Triclinic RbHgBiBrCl5 from first principles

This crystal was modelled from RbHgBiBr6 (P312) by replacing 83.3% of the Br by Cl in an ordered pattern.

The geometry is from r2SCAN (our DFT code, 500 eV cutoff). Single-point runs followed with the hybrid HSE06 (VASP). Values from PBEsol (our DFT code) follow a separate relaxation.

Computing times, on virtual CPUs of a shared AMD EPYC server
Method | k-points | One run
r2SCAN (our DFT code) | 4×4×3 | 1.7 min on 1 CPU
PBEsol (our DFT code) | 4×4×3 | 53 s on 1 CPU
LAK (VASP) | 4×4×3 | not given
r2SCANh (VASP) | 2×2×2 | not given
HSE06 (VASP) | 2×2×2 | not given
One run is the wall time to compute the 9-atom cell from scratch, at fixed geometry with those k-points, plus any analysis of its bands, orbitals and charges, which differs between methods.

Spin-orbit coupling is left out of the properties listed below, though the crystal holds Bi and Hg. The formation energy's elemental references include the Br2 molecule.

Property | r2SCAN | HSE06 | PBEsol
Band gap (eV) | 3.28 | 3.99 | 2.87
Formation energy (eV/atom) | −1.270 | n/a | −1.134
Volume per atom (Å³) | 35.13 | n/a | 34.20
Bulk modulus (GPa) | n/a | n/a | 11
Harmonic-mean electron mass (m_e) | 1.089 | n/a | 0.948
Mean electronic permittivity | 3.08 | n/a | 3.36

In r2SCAN the gap is indirect; the valence edge is mainly Cl p and Br p; the conduction edge is mainly Hg s and Cl p.

At 0 K, r2SCAN finds no imaginary vibration at the zone centre.

Triclinic, P1 (No. 1), with a = 7.067 Å, b = 7.091 Å, c = 7.200 Å, α = 92.3°, β = 90.2°, γ = 118.7°
Cl (0.006, 0.600, 0.260), (0.619, 0.979, 0.285), (0.406, 0.373, 0.287), (0.341, 0.008, 0.692), (0.629, 0.656, 0.728)
Br (0.977, 0.368, 0.725)
Rb (0.008, 0.986, 0.023)
Hg (0.675, 0.349, 0.503)
Bi (0.339, 0.682, 0.496)